Eu4Ir7Rh3B4 (R-3m)

The starting structure is that of Ce2Ir5B2 (R-3m), with Ce replaced by Eu, and the Ir on one of its sites replaced by Rh.

Method
VASP relaxed the atoms and the lattice in PBE+U, with PBE PAW potentials (B, Rh_pv, Eu, Ir), a 520 eV cutoff, Gaussian smearing of 0.1 eV, U = 6 eV on Eu f and 6×6×6 k-points along the computed cell's own vectors. The spins are collinear and spin–orbit coupling is left out, so no moment has an orbital part. An atom's moment is the part within a sphere round it, so the atoms' moments needn't add up to the cell's.

Computing times, on virtual CPUs of a shared server
Method | k-points | Work | Runs | Total CPU time
PBE+U (VASP) | 6×6×6 | 1 cell of 18 atoms, relaxed | 4 | 80 h
A total includes any relaxation, mostly from another method's geometry, and further runs for band edges, spin states, other properties or references, whose cells and meshes can differ.

The PBE+U formation energy is against the pure elements, each relaxed by the same method, and has no fitted corrections. In a test on known compounds, such values lay typically 0.05 eV per atom from measured enthalpies, and over 0.18 in one case of ten. It doesn't show whether the crystal is stable against other compounds.

Results
Property | Method and value
Net spin moment of the 18-atom cell | PBE+U gives 27.09 μB
Formation energy | PBE+U gives −0.475 eV/atom
Volume | PBE+U gives 15.75 Å³ per atom

In PBE+U the state given has parallel spins, and no gap or one of under 0.1 eV. Its spins started with sizes of 7 μB on Eu. The crystal was relaxed from a start with parallel spins. No other order was tried, so the true one is left open. The relaxation kept the symmetry of the atoms and their starting spins. Any distortions of under 0.02 Å were then averaged out.

Structure
The crystal is trigonal, R-3m (No. 166, hexagonal axes), with a = 5.571 Å, c = 31.638 Å. These and the sites are of the conventional cell, and the computed one has 18 atoms.

Element | Site | Position | Spin moment in PBE+U (μB)
B | 6c | 0, 0, 0.3824 | 0.00
B | 6c | 0, 0, 0.2832 | −0.01
Rh | 9e | 0, 1/2, 0 | −0.06
Eu | 6c | 0, 0, 0.1501 | 6.68
Eu | 6c | 0, 0, 0.0488 | 6.68
Ir | 18h | 0.0062, 0.5031, 0.0944 | −0.10
Ir | 3b | 0, 0, 1/2 | −0.29